Relaxed structures: Cu2MnGaTe4

In Cu2MnGaTe4, one Ga atom in 4 was replaced by Ge, Cd or Sn. All runs used one cell of 32 atoms, in which the atoms and the lattice relaxed.

Ge substituting for Ga in Cu2MnGaTe4 (I-4), 1 in 4, spin-polarized, relaxed in PBEsol:
{"group": "I-4", "cell": {"a": 8.416, "c": 23.97}, "sites": [["Cu", "4e", 0, 0, 0.2484], ["Cu", "4f", 0, 0.5, 0.5005], ["Cu", "8g", 0.2476, 0.2507, 0.6252], ["Ga", "2a", 0, 0, 0], ["Ga", "2c", 0, 0.5, 0.25], ["Ga", "2d", 0, 0.5, 0.75], ["Ge", "2b", 0, 0, 0.5], ["Mn", "8g", 0.2481, 0.7486, 0.6253], ["Te", "8g", 0.006, 0.2415, 0.6881], ["Te", "8g", 0.0063, 0.7431, 0.937], ["Te", "8g", 0.0064, 0.2446, 0.1862], ["Te", "8g", 0.0072, 0.7409, 0.4367]]}

Cd substituting for Ga in Cu2MnGaTe4 (I-4), 1 in 4, spin-polarized, relaxed in PBEsol:
{"group": "I-4", "cell": {"a": 8.434, "c": 23.945}, "sites": [["Cd", "2b", 0, 0, 0.5], ["Cu", "4e", 0, 0, 0.2528], ["Cu", "4f", 0, 0.5, 0.001], ["Cu", "8g", 0.2454, 0.2467, 0.126], ["Ga", "2a", 0, 0, 0], ["Ga", "2c", 0, 0.5, 0.25], ["Ga", "2d", 0, 0.5, 0.75], ["Mn", "8g", 0.2472, 0.2481, 0.8743], ["Te", "8g", 0.0038, 0.7322, 0.4323], ["Te", "8g", 0.0038, 0.2395, 0.1888], ["Te", "8g", 0.0059, 0.7417, 0.9375], ["Te", "8g", 0.0064, 0.2449, 0.6858]]}

Sn substituting for Ga in Cu2MnGaTe4 (I-4), 1 in 4, spin-polarized, relaxed in PBEsol:
{"group": "I-4", "cell": {"a": 8.461, "c": 24.015}, "sites": [["Cu", "4e", 0, 0, 0.2509], ["Cu", "4f", 0, 0.5, 0.5005], ["Cu", "8g", 0.2449, 0.7512, 0.8735], ["Ga", "2a", 0, 0, 0], ["Ga", "2c", 0, 0.5, 0.25], ["Ga", "2d", 0, 0.5, 0.75], ["Mn", "8g", 0.2448, 0.2502, 0.8737], ["Sn", "2b", 0, 0, 0.5], ["Te", "8g", 0.0054, 0.2419, 0.188], ["Te", "8g", 0.0065, 0.7429, 0.9375], ["Te", "8g", 0.0068, 0.2438, 0.6873], ["Te", "8g", 0.0073, 0.7297, 0.4326]]}
